Relaxed structures: AuTaF6

In AuTaF6, every F atom was replaced by H, Cl or Br. Each began in the structure of AuTaF6, and the atoms and the lattice relaxed within its symmetry.

AuTaF6 (R-3), unstable to distortion according to a learned potential, relaxed in PBEsol (VASP) (doubtful: it relaxed to a cell whose proportions differ from the given one's by over 8%):
{"group": "R-3", "cell": {"a": 5.279, "c": 16.724}, "sites": [["Au", "3a", 0, 0, 0], ["F", "18f", 0.0168, 0.3033, 0.5667], ["Ta", "3b", 0, 0, 0.5]]}

AuTaH6 (R-3m), unstable to distortion according to a learned potential, relaxed in PBEsol (VASP):
{"group": "R-3m", "cell": {"a": 3.685, "c": 13.962}, "sites": [["Au", "3a", 0, 0, 0], ["H", "18h", 0.0338, 0.5169, 0.4377], ["Ta", "3b", 0, 0, 0.5]]}

AuTaCl6 (R-3), unstable to distortion according to a learned potential, relaxed in PBEsol (VASP):
{"group": "R-3", "cell": {"a": 6.201, "c": 17.04}, "sites": [["Au", "3a", 0, 0, 0], ["Cl", "18f", 0.0132, 0.3176, 0.4206], ["Ta", "3b", 0, 0, 0.5]]}

AuTaBr6 (R-3), unstable to distortion according to a learned potential, relaxed in PBEsol (VASP):
{"group": "R-3", "cell": {"a": 6.521, "c": 17.898}, "sites": [["Au", "3a", 0, 0, 0], ["Br", "18f", 0.0092, 0.358, 0.0863], ["Ta", "3b", 0, 0, 0.5]]}
